Relaxed structures: Mn2AlSb

The outermost plane of Sb on both faces of a (100) film of Mn2AlSb was replaced by As, Pb or Bi. The film has 16 atoms in its cell. They relaxed, at the in-plane lattice that an earlier step gave it.

A (100) film of Mn2AlSb, about 10 Å thick (on the ordered crystal's own axes), spin-polarized, relaxed in PBE:
16
Lattice="4.9924 0 0 0 4.9435 0 0 0 21.4823" pbc="T T F"
Sb 3.319 0.803 6.306
Mn 4.381 3.338 6.736
Mn 0.773 0.708 7.546
Al 1.79 3.037 7.496
Mn 3.158 4.581 8.914
Al 4.104 2.127 9.007
Sb 0.703 4.487 9.878
Mn 1.743 2.009 9.992
Mn 4.239 3.086 11.49
Sb 3.199 0.608 11.605
Al 1.607 2.969 12.476
Mn 0.661 0.514 12.568
Mn 3.269 4.387 13.936
Al 4.286 2.058 13.986
Mn 1.884 1.758 14.746
Sb 0.822 4.292 15.177

A (100) film of Mn2AlSb, about 10 Å thick (on the ordered crystal's own axes), with As for the outermost Sb, spin-polarized, relaxed in PBE:
16
Lattice="4.9924 0 0 0 4.9435 0 0 0 21.8708" pbc="T T F"
As 3.464 0.815 6.872
Mn 4.343 3.379 6.978
Mn 0.868 0.673 7.704
Al 1.781 3.02 7.685
Mn 3.108 4.54 9.12
Al 4.074 2.087 9.22
Sb 0.649 4.497 10.072
Mn 1.682 2.03 10.208
Mn 4.179 3.066 11.663
Sb 3.145 0.598 11.799
Al 1.578 3.008 12.651
Mn 0.612 0.555 12.751
Al 4.277 2.075 14.186
Mn 3.364 4.422 14.167
Mn 1.847 1.717 14.893
As 0.968 4.281 14.998

A (100) film of Mn2AlSb, about 10 Å thick (on the ordered crystal's own axes), with Pb for the outermost Sb, spin-polarized, relaxed in PBE:
16
Lattice="4.9924 0 0 0 4.9435 0 0 0 21.8708" pbc="T T F"
Pb 3.245 0.829 6.238
Mn 4.41 3.376 6.95
Mn 0.743 0.736 7.714
Al 1.837 3.074 7.657
Mn 3.196 4.599 9.148
Al 4.078 2.135 9.157
Sb 0.722 4.49 10.048
Mn 1.738 2.023 10.206
Mn 4.234 3.072 11.665
Sb 3.218 0.606 11.822
Mn 0.7 0.496 12.723
Al 1.582 2.96 12.713
Al 4.333 2.021 14.213
Mn 3.239 4.359 14.157
Mn 1.914 1.719 14.921
Pb 0.749 4.266 15.633

A (100) film of Mn2AlSb, about 10 Å thick (on the ordered crystal's own axes), with Bi for the outermost Sb, spin-polarized, relaxed in PBE:
16
Lattice="4.9924 0 0 0 4.9435 0 0 0 21.8708" pbc="T T F"
Bi 3.144 0.615 6.199
Mn 4.334 3.138 6.89
Mn 0.618 0.589 7.631
Al 1.764 2.901 7.736
Mn 3.255 4.53 9.042
Al 4.203 2.083 9.216
Sb 0.811 4.511 10.051
Mn 1.841 2.02 10.272
Mn 4.337 3.075 11.599
Sb 3.307 0.584 11.82
Al 1.707 3.012 12.654
Mn 0.759 0.565 12.829
Al 4.26 2.195 14.135
Mn 3.114 4.507 14.239
Mn 1.838 1.958 14.98
Bi 0.648 4.48 15.672
